Relaxed structures: KMgP

One point defect at a time was put into strained KMgP: H interstitial; Cu interstitial. The perfect cell has 24 atoms. Its lattice was held, and the atoms relaxed.

A neutral H interstitial in KMgP (Cmme), under -4.5% of biaxial strain in the (110) plane (on the ordered crystal's own axes), 24-atom cell, spin-polarized, relaxed in PBEsol:
25
Lattice="0 5.9703 -6.3827 0 -5.9703 -6.3827 -7.185 5.9703 0" pbc="T T T"
K -2.543 1.525 -11.218
K -4.566 4.496 -11.219
Mg -7.154 3.003 -9.576
Mg -7.161 5.992 -9.593
K -2.634 -1.42 -8.092
P -1.365 1.512 -8.008
P -5.781 4.508 -7.99
K -2.612 4.504 -8.029
K -4.567 7.499 -7.988
K -4.542 1.528 -7.901
Mg -0.002 -2.949 -6.407
Mg -7.174 0.023 -6.404
Mg -0.031 3.026 -6.444
Mg -7.175 5.999 -6.398
P -1.375 -1.452 -4.806
P -5.796 1.516 -4.809
K -2.606 1.514 -4.791
K -4.54 4.46 -4.846
P -1.344 4.48 -4.802
P -5.732 7.45 -4.762
H -4.569 6.66 -3.818
Mg -7.169 3.01 -3.216
Mg -7.181 5.977 -3.184
P -1.38 1.522 -1.619
P -5.797 4.497 -1.606

A neutral Cu interstitial in KMgP (Cmme), under -4.5% of biaxial strain in the (110) plane (on the ordered crystal's own axes), 24-atom cell, spin-polarized, relaxed in PBEsol:
25
Lattice="0 5.9703 -6.3827 0 -5.9703 -6.3827 -7.185 5.9703 0" pbc="T T T"
K -2.569 1.504 -11.189
K -4.588 4.495 -11.242
Mg -7.125 2.987 -9.61
Mg -7.169 6.01 -9.635
K -2.569 -1.424 -8.081
K -2.589 4.516 -8.131
P -1.291 1.565 -8.032
P -5.808 4.516 -8.042
K -4.588 7.526 -8.027
K -4.372 1.745 -7.613
Mg -0.051 -2.945 -6.444
Mg -7.177 6.004 -6.421
Mg -7.152 8.995 -6.444
K -4.372 4.305 -5.274
P -1.431 -1.457 -4.857
P -1.291 4.485 -4.855
P -5.808 1.534 -4.845
K -2.589 1.534 -4.756
P -5.738 7.431 -4.809
Mg -0.165 0.04 -3.252
Mg -7.125 3.063 -3.278
Cu -4.881 6.01 -3.252
P -5.738 4.59 -1.695
P -1.431 1.537 -1.647
Mg -7.177 6.016 -0.083
